Relaxed structures: PtB

In PtB, a fraction x of the Pt atoms was replaced by Rh. Every composition used one cell of 8 atoms with 4 of these sites, and the atoms and the lattice relaxed.

PtB (started in I4/mmm), relaxed in MS-B86bl (VASP):
{"group": "Fmmm", "cell": {"a": 5.359, "b": 5.36, "c": 7.609}, "sites": [["B", "8i", 0, 0, 0.1122], ["Pt", "8f", 0.25, 0.25, 0.25]]}

PtB (I4/mmm), relaxed in HISS+SOC (our DFT code):
{"group": "I4/mmm", "cell": {"a": 3.793, "c": 7.436}, "sites": [["B", "4e", 0, 0, 0.1149], ["Pt", "4d", 0, 0.5, 0.25]]}

RhPt3B4 (C222), relaxed in PBEsol (our DFT code) (doubtful: it relaxed to a cell whose proportions differ from the given one's by over 8%):
{"group": "C222", "cell": {"a": 5.329, "b": 7.555, "c": 5.331}, "sites": [["B", "8l", 0.2444, 0.1372, 0.7559], ["Pt", "2b", 0, 0.5, 0], ["Pt", "2c", 0, 0.5, 0.5], ["Pt", "2d", 0, 0, 0.5], ["Rh", "2a", 0, 0, 0]]}

PtRhB2 (F222), relaxed in r2SCAN (our DFT code):
{"group": "F222", "cell": {"a": 5.346, "b": 5.353, "c": 7.48}, "sites": [["B", "8g", 0, 0, 0.1153], ["Pt", "4c", 0.25, 0.25, 0.25], ["Rh", "4d", 0.25, 0.25, 0.75]]}

PtRhB2 (F222), relaxed in PBEsol (our DFT code) (doubtful: it relaxed to a cell whose proportions differ from the given one's by over 8%):
{"group": "F222", "cell": {"a": 5.327, "b": 5.33, "c": 7.448}, "sites": [["B", "8g", 0, 0, 0.116], ["Pt", "4c", 0.25, 0.25, 0.25], ["Rh", "4d", 0.25, 0.25, 0.75]]}

PtRhB2 (F222), relaxed in MS-B86bl (VASP):
{"group": "F222", "cell": {"a": 5.323, "b": 5.33, "c": 7.57}, "sites": [["B", "8g", 0, 0, 0.1135], ["Pt", "4c", 0.25, 0.25, 0.25], ["Rh", "4d", 0.25, 0.25, 0.75]]}

PtRhB2 (F222), relaxed in HSE06 (our DFT code):
{"group": "F222", "cell": {"a": 5.317, "b": 5.321, "c": 7.503}, "sites": [["B", "8g", 0, 0, 0.1147], ["Pt", "4d", 0.25, 0.25, 0.75], ["Rh", "4c", 0.25, 0.25, 0.25]]}

PtRhB2 (F222), relaxed in HISS+SOC (our DFT code):
{"group": "F222", "cell": {"a": 5.3, "b": 5.303, "c": 7.479}, "sites": [["B", "8g", 0, 0, 0.1145], ["Pt", "4c", 0.25, 0.25, 0.25], ["Rh", "4d", 0.25, 0.25, 0.75]]}

Rh3PtB4 (C222), unstable to distortion according to a learned potential, relaxed in PBEsol (our DFT code) (doubtful: it relaxed to a cell whose proportions differ from the given one's by over 8%):
{"group": "C222", "cell": {"a": 5.369, "b": 7.183, "c": 5.366}, "sites": [["B", "8l", 0.2485, 0.3723, 0.7546], ["Pt", "2d", 0, 0, 0.5], ["Rh", "2a", 0, 0, 0], ["Rh", "2b", 0, 0.5, 0], ["Rh", "2c", 0, 0.5, 0.5]]}

RhB (I4/mmm), relaxed in r2SCAN (our DFT code):
{"group": "I4/mmm", "cell": {"a": 3.992, "c": 5.961}, "sites": [["B", "4e", 0, 0, 0.1438], ["Rh", "4d", 0, 0.5, 0.25]]}

RhB (I4/mmm), relaxed in PBEsol (our DFT code) (doubtful: it relaxed to a cell whose proportions differ from the given one's by over 8%):
{"group": "I4/mmm", "cell": {"a": 3.981, "c": 5.886}, "sites": [["B", "4e", 0, 0, 0.1461], ["Rh", "4d", 0, 0.5, 0.25]]}

RhB (started in I4/mmm), relaxed in MS-B86bl (VASP):
{"group": "Fmmm", "cell": {"a": 5.655, "b": 5.656, "c": 5.928}, "sites": [["B", "8i", 0, 0, 0.1433], ["Rh", "8f", 0.25, 0.25, 0.25]]}

RhB (started in I4/mmm), relaxed in HSE06 (our DFT code):
{"group": "Fmmm", "cell": {"a": 5.629, "b": 5.633, "c": 5.859}, "sites": [["B", "8i", 0, 0, 0.1469], ["Rh", "8f", 0.25, 0.25, 0.25]]}

RhB (started in I4/mmm), relaxed in HISS+SOC (our DFT code):
{"group": "Fmmm", "cell": {"a": 5.621, "b": 5.624, "c": 5.806}, "sites": [["B", "8i", 0, 0, 0.1482], ["Rh", "8f", 0.25, 0.25, 0.25]]}
